Relaxed structures: TiMoSiC3

In TiMoSiC3, every Ti atom was replaced by V, Zr, Nb or Hf. Each began in the structure of TiMoSiC3, and the atoms and the lattice relaxed within its symmetry.

TiMoSiC3 (P3m1), relaxed in r2SCAN (VASP):
{"group": "P3m1", "cell": {"a": 3.279, "c": 15.622}, "sites": [["C", "1a", 0, 0, 0.2096], ["C", "1a", 0, 0, 0.5461], ["C", "1b", "1/3", "2/3", 0.3652], ["C", "1b", "1/3", "2/3", 0.8788], ["C", "1c", "2/3", "1/3", 0.0314], ["C", "1c", "2/3", "1/3", 0.7043], ["Mo", "1a", 0, 0, 0.3404], ["Mo", "1b", "1/3", "2/3", 0.4938], ["Si", "1a", 0, 0, 0.6713], ["Si", "1b", "1/3", "2/3", 0.9986], ["Ti", "1c", "2/3", "1/3", 0.1669], ["Ti", "1c", "2/3", "1/3", 0.8399]]}

TiMoSiC3 (P3m1), relaxed in PBEsol (VASP):
{"group": "P3m1", "cell": {"a": 3.269, "c": 15.48}, "sites": [["C", "1a", 0, 0, 0.2098], ["C", "1a", 0, 0, 0.5449], ["C", "1b", "1/3", "2/3", 0.3636], ["C", "1b", "1/3", "2/3", 0.8785], ["C", "1c", "2/3", "1/3", 0.0318], ["C", "1c", "2/3", "1/3", 0.7044], ["Mo", "1a", 0, 0, 0.3409], ["Mo", "1b", "1/3", "2/3", 0.4928], ["Si", "1a", 0, 0, 0.6719], ["Si", "1b", "1/3", "2/3", 0.9996], ["Ti", "1c", "2/3", "1/3", 0.1677], ["Ti", "1c", "2/3", "1/3", 0.8404]]}

VMoSiC3 (P3m1), spin-polarized, relaxed in PBEsol (VASP):
{"group": "P3m1", "cell": {"a": 3.131, "c": 16.047}, "sites": [["C", "1a", 0, 0, 0.196], ["C", "1a", 0, 0, 0.5598], ["C", "1b", "1/3", "2/3", 0.3755], ["C", "1b", "1/3", "2/3", 0.8785], ["C", "1c", "2/3", "1/3", 0.0307], ["C", "1c", "2/3", "1/3", 0.7137], ["Mo", "1a", 0, 0, 0.3229], ["Mo", "1b", "1/3", "2/3", 0.497], ["Si", "1a", 0, 0, 0.6775], ["Si", "1b", "1/3", "2/3", 0.9992], ["V", "1c", "2/3", "1/3", 0.1585], ["V", "1c", "2/3", "1/3", 0.8369]]}

ZrMoSiC3 (P3m1), relaxed in PBEsol (VASP):
{"group": "P3m1", "cell": {"a": 3.361, "c": 15.904}, "sites": [["C", "1a", 0, 0, 0.2267], ["C", "1a", 0, 0, 0.5351], ["C", "1b", "1/3", "2/3", 0.365], ["C", "1b", "1/3", "2/3", 0.8833], ["C", "1c", "2/3", "1/3", 0.0315], ["C", "1c", "2/3", "1/3", 0.6913], ["Mo", "1a", 0, 0, 0.3552], ["Mo", "1b", "1/3", "2/3", 0.4917], ["Si", "1a", 0, 0, 0.6588], ["Si", "1b", "1/3", "2/3", 0.9999], ["Zr", "1c", "2/3", "1/3", 0.1739], ["Zr", "1c", "2/3", "1/3", 0.8339]]}

NbMoSiC3 (P3m1), relaxed in PBEsol (VASP):
{"group": "P3m1", "cell": {"a": 3.305, "c": 15.637}, "sites": [["C", "1a", 0, 0, 0.2193], ["C", "1a", 0, 0, 0.5369], ["C", "1b", "1/3", "2/3", 0.3597], ["C", "1b", "1/3", "2/3", 0.8807], ["C", "1c", "2/3", "1/3", 0.033], ["C", "1c", "2/3", "1/3", 0.6966], ["Mo", "1a", 0, 0, 0.3559], ["Mo", "1b", "1/3", "2/3", 0.4913], ["Nb", "1c", "2/3", "1/3", 0.1745], ["Nb", "1c", "2/3", "1/3", 0.8328], ["Si", "1a", 0, 0, 0.6611], ["Si", "1b", "1/3", "2/3", 0.0044]]}

HfMoSiC3 (P3m1), relaxed in PBEsol (VASP):
{"group": "P3m1", "cell": {"a": 3.354, "c": 15.798}, "sites": [["C", "1a", 0, 0, 0.2238], ["C", "1a", 0, 0, 0.5364], ["C", "1b", "1/3", "2/3", 0.3645], ["C", "1b", "1/3", "2/3", 0.8824], ["C", "1c", "2/3", "1/3", 0.0322], ["C", "1c", "2/3", "1/3", 0.6938], ["Hf", "1c", "2/3", "1/3", 0.1729], ["Hf", "1c", "2/3", "1/3", 0.8349], ["Mo", "1a", 0, 0, 0.3533], ["Mo", "1b", "1/3", "2/3", 0.4919], ["Si", "1a", 0, 0, 0.6605], ["Si", "1b", "1/3", "2/3", 0.9996]]}

ZrMoSiC3 (P3m1), held on the lattice of TiMoSiC3, relaxed in r2SCAN (VASP):
{"group": "P3m1", "cell": {"a": 3.277, "c": 15.636}, "sites": [["C", "1a", 0, 0, 0.2253], ["C", "1a", 0, 0, 0.5391], ["C", "1b", "1/3", "2/3", 0.3651], ["C", "1b", "1/3", "2/3", 0.8838], ["C", "1c", "2/3", "1/3", 0.0295], ["C", "1c", "2/3", "1/3", 0.6915], ["Mo", "1a", 0, 0, 0.3542], ["Mo", "1b", "1/3", "2/3", 0.4932], ["Si", "1a", 0, 0, 0.6607], ["Si", "1b", "1/3", "2/3", 0.9994], ["Zr", "1c", "2/3", "1/3", 0.1711], ["Zr", "1c", "2/3", "1/3", 0.8334]]}

ZrMoSiC3 (P3m1), held on the lattice of TiMoSiC3, relaxed in PBEsol (VASP):
{"group": "P3m1", "cell": {"a": 3.268, "c": 15.492}, "sites": [["C", "1a", 0, 0, 0.2262], ["C", "1a", 0, 0, 0.5376], ["C", "1b", "1/3", "2/3", 0.3635], ["C", "1b", "1/3", "2/3", 0.8838], ["C", "1c", "2/3", "1/3", 0.0298], ["C", "1c", "2/3", "1/3", 0.6909], ["Mo", "1a", 0, 0, 0.3553], ["Mo", "1b", "1/3", "2/3", 0.4927], ["Si", "1a", 0, 0, 0.6607], ["Si", "1b", "1/3", "2/3", 0.0007], ["Zr", "1c", "2/3", "1/3", 0.1717], ["Zr", "1c", "2/3", "1/3", 0.833]]}
